Relaxed structures: MgZn2O3

In MgZn2O3, one O atom in 24 (site 4 of 4) was replaced by N or S. All runs used one cell of 48 atoms, in which the atoms and the lattice relaxed.

MgZn2O3 (Pmm2), relaxed in PBE:
{"group": "Pmm2", "cell": {"a": 3.275, "b": 9.809, "c": 4.582}, "sites": [["Mg", "2g", 0, 0.3331, 0.0026], ["O", "1b", 0, 0.5, 0.756], ["O", "1c", 0.5, 0, 0.2482], ["O", "2g", 0, 0.1682, 0.7506], ["O", "2h", 0.5, 0.3338, 0.2469], ["Zn", "1a", 0, 0, 0.9952], ["Zn", "1d", 0.5, 0.5, 0.5027], ["Zn", "2h", 0.5, 0.167, 0.4988]]}

N substituting for O (site 4 of 4) in MgZn2O3 (Pmm2), 1 in 24, spin-polarized, relaxed in PBE:
{"group": "Amm2", "cell": {"a": 9.772, "b": 13.133, "c": 9.21}, "sites": [["Mg", "4c", 0.3319, 0, 0.4908], ["Mg", "4c", 0.3331, 0, 0.9986], ["Mg", "8f", 0.3336, 0.2488, 0.5001], ["N", "2b", 0.5, 0, 0.6329], ["O", "2b", 0.5, 0, 0.1224], ["O", "4c", 0.1678, 0, 0.1249], ["O", "4c", 0.1704, 0, 0.6241], ["O", "4d", 0, 0.1245, 0.3762], ["O", "4d", 0, 0.1248, 0.8755], ["O", "4e", 0.5, 0.2498, 0.124], ["O", "8f", 0.1674, 0.2493, 0.6248], ["O", "8f", 0.3325, 0.1264, 0.8797], ["O", "8f", 0.3329, 0.1258, 0.3746], ["Zn", "2a", 0, 0, 0.0016], ["Zn", "2a", 0, 0, 0.5023], ["Zn", "4d", 0, 0.2499, 0.5011], ["Zn", "4e", 0.5, 0.123, 0.7506], ["Zn", "4e", 0.5, 0.1255, 0.247], ["Zn", "8f", 0.1662, 0.1256, 0.2486], ["Zn", "8f", 0.1681, 0.125, 0.751]]}

S substituting for O (site 4 of 4) in MgZn2O3 (Pmm2), 1 in 24, relaxed in PBE:
{"group": "Amm2", "cell": {"a": 9.89, "b": 13.209, "c": 9.229}, "sites": [["Mg", "4c", 0.3067, 0, 0.4774], ["Mg", "4c", 0.3332, 0, 0.9993], ["Mg", "8f", 0.3317, 0.2461, 0.5034], ["O", "2b", 0.5, 0, 0.1215], ["O", "4c", 0.1623, 0, 0.6259], ["O", "4c", 0.1675, 0, 0.1239], ["O", "4d", 0, 0.1241, 0.3721], ["O", "4d", 0, 0.1254, 0.8783], ["O", "4e", 0.5, 0.2463, 0.1241], ["O", "8f", 0.1655, 0.2459, 0.6242], ["O", "8f", 0.3288, 0.1274, 0.3691], ["O", "8f", 0.3295, 0.1286, 0.8851], ["S", "2b", 0.5, 0, 0.6277], ["Zn", "2a", 0, 0, 0.0019], ["Zn", "2a", 0, 0, 0.5], ["Zn", "4d", 0, 0.2477, 0.4995], ["Zn", "4e", 0.5, 0.1224, 0.2495], ["Zn", "4e", 0.5, 0.1403, 0.7678], ["Zn", "8f", 0.1637, 0.1279, 0.2426], ["Zn", "8f", 0.1672, 0.1238, 0.754]]}
